Fe2NF2Cl (Pmmm)

This crystal was built from Ti2NF2Br (Pmmm; itself made from TiOF by substitution) by replacing Br by Cl, then replacing Ti by Fe.

How was it computed?
VASP relaxed the cell in PBEsol, with PBE PAW potentials (N, F, Cl, Fe), a 520 eV cutoff, Gaussian smearing of 0.1 eV. A copy was also relaxed with the machine-learned potential SevenNet-0.

Computing times, on virtual CPUs of a shared server
Method | k-points | One run
PBEsol (VASP) | 12×9×5 | 3.2 min on 2 CPUs
SevenNet-0 | n/a | under 1 s on 1 CPU
One run is the wall time to compute the 6-atom cell from scratch, at fixed geometry with those k-points, plus any analysis of its bands, orbitals and charges, which differs between methods.

A machine-learned potential finds that this structure, once disturbed, distorts and gains at least 19 meV per atom. The density of states is a broadened average over interpolated bands, and can be 20% or more from the value at the Fermi level itself. PBEsol often misses the gap of magnetic compounds like this one. Bulk Fe2NF2Cl was computed with parallel spins. At its relaxed geometry under PBEsol, the lower of two antiparallel starts ends about 250 meV per magnetic atom lower, so the moment, gap and stability given are not the ground state's.

Where are the atoms?
The crystal is orthorhombic (Pmmm). Its primitive cell in POSCAR format:
Fe2NF2Cl
1.0
0 0 2.9206
3.8046 0 0
0 6.2999 0
N F Fe Cl
1 2 2 1
Direct
0.5 0 0
0 0.5 0.7757
0 0.5 0.2243
0 0 0.8161
0 0 0.1839
0.5 0 0.5

What does the calculation predict?
Formation energy (eV/atom): PBEsol gives −0.917
Spin moment per atom (μB): PBEsol gives 0.70
Volume per atom (Å³): PBEsol gives 11.67, SevenNet-0 gives 13.52
Bulk modulus (GPa): SevenNet-0 gives 68
Density of states at E_F (states/eV per atom): PBEsol gives 0.83

It has no band gap in PBEsol, and the states at the Fermi level are mainly Fe d. Local-orbital PBE in the program CP2K has no result, as it didn't converge within the allowed steps.

What is known of its stability?
At 0 K, SevenNet-0 finds it unstable, with imaginary vibration at the zone centre (down to 69i cm⁻¹).